Relaxed structures: BaSrZrTiO6

Films of BaSrZrTiO6 with (100) faces were cut to different thicknesses. Each has the bulk's composition, and bare surfaces. Indices refer to the conventional cell of the ordered crystal (I-4). On the cubic axes of the simpler crystal in which Ti and Zr aren't told apart, (100) is of the type {110}. The in-plane lattice was held at the bulk's, and all atoms relaxed.

The (100) surface of BaSrZrTiO6 (I-4), 5.7 Å film, relaxed in PBEsol (Quantum ESPRESSO):
20
Lattice="8.1175 0 0 0 5.6995 0 0 0 18.5171" pbc="T T F"
O 5.952 1.425 6.849
O 2.147 4.372 7.007
Ba 0.007 2.868 7.273
Sr 4.055 2.863 7.546
Zr 6.07 0.185 8.308
Ti 2.067 5.535 8.332
O 0.05 5.698 8.343
O 2.063 1.775 8.383
O 6.052 3.82 8.476
O 4.007 5.695 8.504
O 8.066 2.854 10.013
O 1.994 4.729 10.041
O 6.122 1.075 10.134
Zr 2.011 2.665 10.209
O 4.109 2.851 10.174
Ti 6.125 3.015 10.186
Sr 8.114 5.686 10.971
Ba 4.066 5.681 11.244
O 6.205 4.177 11.51
O 1.893 1.425 11.668

The (100) surface of BaSrZrTiO6 (I-4), 8.6 Å film, relaxed in PBEsol (Quantum ESPRESSO):
30
Lattice="8.1175 0 0 0 5.6995 0 0 0 21.3714" pbc="T T F"
O 5.95 1.82 6.785
O 2.135 4.171 6.859
Ba 0.023 2.9 7.699
O 0.061 0.059 7.807
O 4.011 0.012 7.926
Zr 6.074 0.241 7.86
Sr 4.052 2.919 7.879
Ti 2.033 5.522 7.976
O 2.083 1.714 8.914
O 6.07 4.029 9.08
O 6.169 1.251 9.552
O 1.924 4.592 9.556
Ba 4.106 0 10.686
Sr 8.048 0 10.686
Zr 2.018 2.85 10.686
O 4.116 2.85 10.686
Ti 6.121 2.85 10.686
O 8.064 2.85 10.686
O 1.924 1.108 11.816
O 6.169 4.449 11.82
O 6.07 1.671 12.291
O 2.083 3.986 12.457
Ti 2.033 0.177 13.395
O 4.011 5.688 13.445
Sr 4.052 2.78 13.493
Zr 6.074 5.458 13.511
O 0.061 5.641 13.565
Ba 0.023 2.799 13.672
O 2.135 1.528 14.513
O 5.95 3.879 14.586

The (100) surface of BaSrZrTiO6 (I-4), 11.4 Å film, relaxed in PBEsol (Quantum ESPRESSO):
40
Lattice="8.1175 0 0 0 5.6995 0 0 0 24.2257" pbc="T T F"
O 5.937 1.862 6.806
O 2.133 4.19 6.832
Ba 0.032 2.922 7.674
O 0.056 0.075 7.803
Zr 6.074 0.292 7.893
Sr 4.04 2.966 7.861
Ti 2.03 5.52 7.978
O 4.02 5.693 7.956
O 2.089 1.713 8.887
O 6.084 4.043 9.078
O 1.913 4.582 9.537
O 6.171 1.261 9.589
O 4.119 2.883 10.65
Ti 6.107 2.971 10.635
Ba 4.075 0.017 10.741
Sr 8.088 0.015 10.745
Zr 2.022 2.774 10.653
O 8.063 2.855 10.664
O 1.96 1.204 11.937
O 6.163 4.421 11.888
O 6.018 1.646 12.289
O 2.104 4.128 12.338
Ba 0.016 2.833 13.485
Sr 4.029 2.835 13.48
Zr 6.081 0.076 13.573
Ti 2.048 5.579 13.591
O 0.06 5.666 13.576
O 4.004 5.694 13.562
O 2.112 1.588 14.637
O 5.971 3.967 14.689
O 2.025 4.506 15.148
O 6.148 1.137 15.338
Ti 6.089 3.03 16.247
Zr 2.015 2.558 16.333
O 8.079 2.856 16.27
O 4.115 2.775 16.423
Sr 8.098 5.583 16.365
Ba 4.091 5.627 16.551
O 1.879 0.988 17.42
O 6.191 4.36 17.394
